Relaxed structures: CuCNS

In CuCNS, one Cu atom in 8 was replaced by Be, Sc or Zr. All runs used one cell of 32 atoms, in which the atoms and the lattice relaxed.

Be substituting for Cu in CuCNS (P63mc), 1 in 8, spin-polarized, relaxed in r2SCAN:
{"group": "P3m1", "cell": {"a": 7.463, "c": 10.883}, "sites": [["Be", "1a", 0, 0, 0.0033], ["C", "1a", 0, 0, 0.2572], ["C", "1c", "2/3", "1/3", 0.7823], ["C", "3d", 0.002, 0.501, 0.2832], ["C", "3d", 0.1583, 0.3165, 0.7811], ["Cu", "1c", "2/3", "1/3", 0.5031], ["Cu", "3d", 0.0013, 0.5006, 0.0042], ["Cu", "3d", 0.1595, 0.3189, 0.5019], ["N", "1a", 0, 0, 0.1477], ["N", "1c", "2/3", "1/3", 0.6753], ["N", "3d", 0.0039, 0.5019, 0.1761], ["N", "3d", 0.1573, 0.3146, 0.6738], ["S", "1a", 0, 0, 0.4078], ["S", "1c", "2/3", "1/3", 0.9347], ["S", "3d", 0.0018, 0.5009, 0.4352], ["S", "3d", 0.1603, 0.3206, 0.9344]]}

Be substituting for Cu in CuCNS (P63mc), 1 in 8, spin-polarized, relaxed in PBEsol:
{"group": "P3m1", "cell": {"a": 7.4, "c": 10.839}, "sites": [["Be", "1a", 0, 0, 0.0027], ["C", "1a", 0, 0, 0.2587], ["C", "1c", "2/3", "1/3", 0.7822], ["C", "3d", 0.0011, 0.5006, 0.283], ["C", "3d", 0.1554, 0.3108, 0.7811], ["Cu", "1c", "2/3", "1/3", 0.503], ["Cu", "3d", 0.0018, 0.5009, 0.0039], ["Cu", "3d", 0.1613, 0.3226, 0.5019], ["N", "1a", 0, 0, 0.1485], ["N", "1c", "2/3", "1/3", 0.6741], ["N", "3d", 0.003, 0.5015, 0.1748], ["N", "3d", 0.156, 0.3121, 0.6726], ["S", "1a", 0, 0, 0.4104], ["S", "1c", "2/3", "1/3", 0.9355], ["S", "3d", 0.0016, 0.5008, 0.4361], ["S", "3d", 0.1607, 0.3213, 0.9352]]}

Sc substituting for Cu in CuCNS (P63mc), 1 in 8, spin-polarized, relaxed in r2SCAN:
{"group": "P3m1", "cell": {"a": 7.708, "c": 10.961}, "sites": [["C", "1a", 0, 0, 0.2827], ["C", "1c", "2/3", "1/3", 0.7804], ["C", "3d", 0.1803, 0.3606, 0.7769], ["C", "3d", 0.5028, 0.0057, 0.2818], ["Cu", "1c", "2/3", "1/3", 0.5015], ["Cu", "3d", 0.1647, 0.3294, 0.4989], ["Cu", "3d", 0.5038, 0.0077, 0.0041], ["N", "1a", 0, 0, 0.1744], ["N", "1c", "2/3", "1/3", 0.6741], ["N", "3d", 0.1733, 0.3466, 0.6709], ["N", "3d", 0.504, 0.0081, 0.1755], ["S", "1a", 0, 0, 0.4339], ["S", "1c", "2/3", "1/3", 0.9326], ["S", "3d", 0.1826, 0.3653, 0.9303], ["S", "3d", 0.5003, 0.0006, 0.4333], ["Sc", "1a", 0, 0, 0.9862]]}

Sc substituting for Cu in CuCNS (P63mc), 1 in 8, spin-polarized, relaxed in PBEsol:
{"group": "P3m1", "cell": {"a": 7.621, "c": 10.912}, "sites": [["C", "1a", 0, 0, 0.2807], ["C", "1c", "2/3", "1/3", 0.7805], ["C", "3d", 0.176, 0.352, 0.7774], ["C", "3d", 0.5027, 0.0053, 0.2824], ["Cu", "1c", "2/3", "1/3", 0.5018], ["Cu", "3d", 0.1651, 0.3303, 0.4991], ["Cu", "3d", 0.5041, 0.0082, 0.0047], ["N", "1a", 0, 0, 0.1713], ["N", "1c", "2/3", "1/3", 0.6731], ["N", "3d", 0.1699, 0.3399, 0.6699], ["N", "3d", 0.5036, 0.0072, 0.1749], ["S", "1a", 0, 0, 0.4325], ["S", "1c", "2/3", "1/3", 0.9338], ["S", "3d", 0.1833, 0.3666, 0.931], ["S", "3d", 0.5002, 0.0004, 0.4348], ["Sc", "1a", 0, 0, 0.9842]]}

Zr substituting for Cu in CuCNS (P63mc), 1 in 8, spin-polarized, relaxed in r2SCAN:
{"group": "P3m1", "cell": {"a": 7.633, "c": 11.119}, "sites": [["C", "1a", 0, 0, 0.313], ["C", "1c", "2/3", "1/3", 0.7755], ["C", "3d", 0.1857, 0.3713, 0.7729], ["C", "3d", 0.5027, 0.0055, 0.2753], ["Cu", "1c", "2/3", "1/3", 0.5001], ["Cu", "3d", 0.175, 0.3501, 0.4993], ["Cu", "3d", 0.501, 0.0019, 0.0004], ["N", "1a", 0, 0, 0.2073], ["N", "1c", "2/3", "1/3", 0.6706], ["N", "3d", 0.1814, 0.3629, 0.6683], ["N", "3d", 0.5039, 0.0079, 0.1705], ["S", "1a", 0, 0, 0.4603], ["S", "1c", "2/3", "1/3", 0.9256], ["S", "3d", 0.1762, 0.3524, 0.9258], ["S", "3d", 0.5013, 0.0025, 0.4252], ["Zr", "1a", 0, 0, 0.0156]]}

Zr substituting for Cu in CuCNS (P63mc), 1 in 8, spin-polarized, relaxed in PBEsol:
{"group": "P3m1", "cell": {"a": 7.566, "c": 11.044}, "sites": [["C", "1a", 0, 0, 0.3036], ["C", "1c", "2/3", "1/3", 0.7772], ["C", "3d", 0.1881, 0.3763, 0.7732], ["C", "3d", 0.5031, 0.0062, 0.2776], ["Cu", "1c", "2/3", "1/3", 0.5013], ["Cu", "3d", 0.172, 0.3439, 0.4992], ["Cu", "3d", 0.5017, 0.0035, 0.0024], ["N", "1a", 0, 0, 0.1962], ["N", "1c", "2/3", "1/3", 0.671], ["N", "3d", 0.1799, 0.3598, 0.6674], ["N", "3d", 0.5041, 0.0083, 0.1715], ["S", "1a", 0, 0, 0.4525], ["S", "1c", "2/3", "1/3", 0.9288], ["S", "3d", 0.1786, 0.3571, 0.9276], ["S", "3d", 0.5012, 0.0023, 0.4287], ["Zr", "1a", 0, 0, 0.0072]]}
